Relaxed structures: GeSi3

Films of GeSi3 with (100) faces were cut to different thicknesses. Hydrogen caps every broken bond. Indices refer to the conventional cell of the ordered crystal (P-4m2). On the cubic axes of the simpler crystal in which Si and Ge aren't told apart, (100) is of the type {110}. The in-plane lattice was held at the bulk's, and all atoms relaxed.

GeSi3 (P-4m2), relaxed in HSE06:
{"group": "P-4m2", "cell": {"a": 3.886, "c": 10.982}, "sites": [["Ge", "2g", 0, 0.5, 0.3729], ["Si", "1b", 0.5, 0.5, 0], ["Si", "1c", 0.5, 0.5, 0.5], ["Si", "2e", 0, 0, 0.2452], ["Si", "2g", 0, 0.5, 0.8771]]}

GeSi3 (P-4m2), relaxed in PBEsol:
{"group": "P-4m2", "cell": {"a": 3.881, "c": 10.96}, "sites": [["Ge", "2g", 0, 0.5, 0.3729], ["Si", "1b", 0.5, 0.5, 0], ["Si", "1c", 0.5, 0.5, 0.5], ["Si", "2e", 0, 0, 0.2453], ["Si", "2g", 0, 0.5, 0.8771]]}

The (100) surface of GeSi3 (P-4m2), 5.8 Å film, hydrogen-capped, relaxed in HSE06:
20
Lattice="3.8863 0 0 0 10.9815 0 0 0 19.416" pbc="T T F"
H 1.943 6.025 6.515
H 1.943 0.47 6.589
H 0 3.551 6.555
H 0 9.135 6.585
Si 1.943 1.36 7.79
Si 0 2.683 7.771
Ge 1.943 6.897 7.785
Si 0 8.27 7.802
Si 1.943 0.001 9.708
Ge 0 4.088 9.708
Si 1.943 5.479 9.708
Si 0 9.637 9.708
Si 1.943 1.36 11.626
Si 0 2.683 11.645
Ge 1.943 6.897 11.631
Si 0 8.27 11.614
H 1.943 0.47 12.827
H 0 9.135 12.831
H 0 3.551 12.861
H 1.943 6.025 12.901

The (100) surface of GeSi3 (P-4m2), 5.8 Å film, hydrogen-capped, relaxed in PBEsol:
20
Lattice="3.8811 0 0 0 10.9598 0 0 0 19.416" pbc="T T F"
H 1.941 6.001 6.516
H 1.941 0.453 6.584
H 0 3.561 6.552
H 0 9.129 6.579
Si 1.941 1.356 7.791
Si 0 2.679 7.773
Ge 1.941 6.882 7.789
Si 0 8.253 7.805
Si 1.941 0.002 9.708
Ge 0 4.079 9.708
Si 1.941 5.469 9.708
Si 0 9.617 9.708
Si 1.941 1.356 11.625
Si 0 2.679 11.643
Ge 1.941 6.882 11.627
Si 0 8.253 11.611
H 1.941 0.453 12.832
H 0 9.129 12.837
H 0 3.561 12.864
H 1.941 6.001 12.9

The (100) surface of GeSi3 (P-4m2), 5.8 Å film, hydrogen-capped, relaxed in r2SCAN:
20
Lattice="3.8861 0 0 0 10.9795 0 0 0 19.416" pbc="T T F"
H 1.943 6.024 6.524
H 1.943 0.472 6.59
H 0 3.556 6.56
H 0 9.126 6.585
Si 1.943 1.362 7.791
Si 0 2.686 7.773
Ge 1.943 6.894 7.79
Si 0 8.264 7.803
Si 1.943 0.001 9.708
Ge 0 4.089 9.708
Si 1.943 5.476 9.708
Si 0 9.633 9.708
Si 1.943 1.362 11.625
Si 0 2.686 11.643
Ge 1.943 6.894 11.626
Si 0 8.264 11.613
H 1.943 0.472 12.826
H 0 9.126 12.831
H 0 3.556 12.856
H 1.943 6.024 12.892

The (100) surface of GeSi3 (P-4m2), 9.7 Å film, hydrogen-capped, relaxed in HSE06:
28
Lattice="3.8863 0 0 0 10.9815 0 0 0 23.2971" pbc="T T F"
H 0 3.518 6.536
H 1.943 6.054 6.496
H 1.943 0.445 6.605
H 0 9.165 6.601
Si 1.943 1.344 7.799
Si 0 2.666 7.763
Ge 1.943 6.915 7.774
Si 0 8.286 7.808
Si 1.943 -0.001 9.73
Ge 0 4.092 9.688
Si 1.943 5.486 9.689
Si 0 9.633 9.731
Si 1.943 1.365 11.649
Si 0 2.708 11.649
Ge 1.943 6.868 11.649
Si 0 8.271 11.649
Si 1.943 -0.001 13.567
Ge 0 4.092 13.609
Si 1.943 5.486 13.608
Si 0 9.633 13.566
Si 1.943 1.344 15.498
Si 0 2.666 15.534
Ge 1.943 6.915 15.524
Si 0 8.286 15.489
H 1.943 0.445 16.692
H 0 9.165 16.696
H 0 3.518 16.761
H 1.943 6.054 16.801

The (100) surface of GeSi3 (P-4m2), 9.7 Å film, hydrogen-capped, relaxed in PBEsol:
28
Lattice="3.8811 0 0 0 10.9598 0 0 0 23.2971" pbc="T T F"
H 0 3.525 6.535
H 1.941 6.033 6.499
H 1.941 0.426 6.603
H 0 9.162 6.598
Si 1.941 1.338 7.805
Si 0 2.66 7.77
Ge 1.941 6.902 7.781
Si 0 8.272 7.814
Si 1.941 -0.001 9.735
Ge 0 4.084 9.691
Si 1.941 5.475 9.692
Si 0 9.613 9.736
Si 1.941 1.365 11.649
Si 0 2.705 11.649
Ge 1.941 6.852 11.649
Si 0 8.251 11.649
Si 1.941 -0.001 13.562
Ge 0 4.084 13.606
Si 1.941 5.475 13.606
Si 0 9.613 13.561
Si 1.941 1.338 15.492
Si 0 2.66 15.528
Ge 1.941 6.902 15.516
Si 0 8.272 15.483
H 1.941 0.426 16.694
H 0 9.162 16.699
H 0 3.525 16.763
H 1.941 6.033 16.798

The (100) surface of GeSi3 (P-4m2), 9.7 Å film, hydrogen-capped, relaxed in r2SCAN:
28
Lattice="3.8861 0 0 0 10.9795 0 0 0 23.2971" pbc="T T F"
H 0 3.526 6.542
H 1.943 6.049 6.507
H 1.943 0.451 6.604
H 0 9.155 6.599
Si 1.943 1.347 7.8
Si 0 2.671 7.767
Ge 1.943 6.911 7.78
Si 0 8.279 7.809
Ge 0 4.094 9.691
Si 1.943 5.484 9.692
Si 0 9.629 9.73
Si 1.943 10.978 9.729
Si 1.943 1.366 11.649
Si 0 2.71 11.649
Ge 1.943 6.865 11.649
Si 0 8.266 11.649
Ge 0 4.094 13.606
Si 1.943 5.484 13.606
Si 0 9.629 13.567
Si 1.943 10.978 13.568
Si 1.943 1.347 15.497
Si 0 2.671 15.53
Ge 1.943 6.911 15.518
Si 0 8.279 15.488
H 1.943 0.451 16.693
H 0 9.155 16.698
H 0 3.526 16.755
H 1.943 6.049 16.79

The (100) surface of GeSi3 (P-4m2), 13.6 Å film, hydrogen-capped, relaxed in HSE06:
36
Lattice="3.8863 0 0 0 10.9815 0 0 0 27.1783" pbc="T T F"
H 0 3.512 6.528
H 1.943 6.061 6.487
H 1.943 0.44 6.61
H 0 9.17 6.606
Si 1.943 1.343 7.801
Si 0 2.665 7.758
Ge 1.943 6.916 7.769
Si 0 8.288 7.811
Si 1.943 0 9.733
Ge 0 4.09 9.683
Si 1.943 5.486 9.683
Si 0 9.635 9.734
Si 0 2.701 11.641
Ge 1.943 6.877 11.638
Si 1.943 1.358 11.657
Si 0 8.279 11.655
Si 1.943 -0.001 13.589
Ge 0 4.098 13.589
Si 1.943 5.489 13.589
Si 0 9.628 13.589
Si 1.943 1.358 15.521
Si 0 2.701 15.537
Ge 1.943 6.877 15.54
Si 0 8.279 15.523
Si 1.943 0 17.445
Si 0 9.635 17.444
Ge 0 4.09 17.496
Si 1.943 5.486 17.495
Si 1.943 1.343 19.378
Si 0 2.665 19.421
Ge 1.943 6.916 19.41
Si 0 8.288 19.368
H 1.943 0.44 20.569
H 0 9.17 20.572
H 0 3.512 20.651
H 1.943 6.061 20.691

The (100) surface of GeSi3 (P-4m2), 13.6 Å film, hydrogen-capped, relaxed in PBEsol:
36
Lattice="3.8811 0 0 0 10.9598 0 0 0 27.1783" pbc="T T F"
H 0 3.52 6.529
H 1.941 6.039 6.493
H 1.941 0.421 6.611
H 0 9.166 6.607
Si 1.941 1.338 7.809
Si 0 2.66 7.766
Ge 1.941 6.902 7.779
Si 0 8.272 7.82
Si 1.941 0 9.74
Ge 0 4.082 9.689
Si 1.941 5.475 9.689
Si 0 9.616 9.741
Si 0 2.696 11.644
Ge 1.941 6.862 11.641
Si 1.941 1.356 11.661
Si 0 8.26 11.659
Ge 0 4.09 13.589
Si 1.941 5.479 13.589
Si 0 9.608 13.589
Si 1.941 10.959 13.589
Si 1.941 1.356 15.518
Si 0 2.696 15.534
Ge 1.941 6.862 15.537
Si 0 8.26 15.52
Si 1.941 0 17.438
Si 0 9.616 17.437
Ge 0 4.082 17.489
Si 1.941 5.475 17.489
Si 1.941 1.338 19.37
Si 0 2.66 19.412
Ge 1.941 6.902 19.399
Si 0 8.272 19.358
H 1.941 0.421 20.567
H 0 3.52 20.65
H 0 9.166 20.571
H 1.941 6.039 20.685

The (100) surface of GeSi3 (P-4m2), 13.6 Å film, hydrogen-capped, relaxed in r2SCAN:
36
Lattice="3.8861 0 0 0 10.9795 0 0 0 27.1783" pbc="T T F"
H 0 3.521 6.534
H 1.943 6.056 6.499
H 1.943 0.446 6.609
H 0 9.159 6.604
Si 1.943 1.347 7.801
Si 0 2.67 7.762
Ge 1.943 6.912 7.775
Si 0 8.281 7.811
Si 1.943 -0.001 9.732
Ge 0 4.092 9.686
Si 1.943 5.484 9.686
Si 0 9.631 9.733
Si 0 2.703 11.642
Ge 1.943 6.873 11.639
Si 1.943 1.359 11.657
Si 0 8.273 11.654
Ge 0 4.099 13.589
Si 1.943 5.488 13.589
Si 0 9.623 13.589
Si 1.943 10.978 13.589
Si 1.943 1.359 15.522
Si 0 2.703 15.536
Ge 1.943 6.873 15.539
Si 0 8.273 15.524
Si 1.943 -0.001 17.447
Si 0 9.631 17.446
Ge 0 4.092 17.492
Si 1.943 5.484 17.492
Si 1.943 1.347 19.377
Si 0 2.67 19.417
Ge 1.943 6.912 19.403
Si 0 8.281 19.367
H 1.943 0.446 20.57
H 0 3.521 20.644
H 0 9.159 20.574
H 1.943 6.056 20.679
